Relaxed structures: Ga2Al2N3P

In Ga2Al2N3P, every Ga atom was replaced by B or In. Each began in the structure of Ga2Al2N3P, and the atoms and the lattice relaxed within its symmetry.

In2Al2N3P (Pm), relaxed in PBEsol (VASP):
{"group": "Pm", "cell": {"a": 5.805, "b": 3.426, "c": 6.007, "beta": 90.73}, "sites": [["Al", "1a", 0.0483, 0, 0.3339], ["Al", "1b", 0.982, 0.5, 0.8332], ["In", "1a", 0.478, 0, 0.6961], ["In", "1b", 0.4689, 0.5, 0.1307], ["N", "1a", 0.0956, 0, 0.6764], ["N", "1b", 0.0987, 0.5, 0.1596], ["N", "1b", 0.6547, 0.5, 0.8291], ["P", "1a", 0.6538, 0, 0.341]]}

In2Al2N3P (Pm), held on the lattice of Ga2Al2N3P, relaxed in PBEsol (VASP):
{"group": "Pm", "cell": {"a": 5.395, "b": 3.303, "c": 5.756, "beta": 90.46}, "sites": [["Al", "1a", 0.0623, 0, 0.3364], ["Al", "1b", 0.9873, 0.5, 0.8344], ["In", "1a", 0.4736, 0, 0.6973], ["In", "1b", 0.4706, 0.5, 0.1291], ["N", "1a", 0.0868, 0, 0.6786], ["N", "1b", 0.0883, 0.5, 0.1601], ["N", "1b", 0.6548, 0.5, 0.8222], ["P", "1a", 0.6562, 0, 0.3419]]}
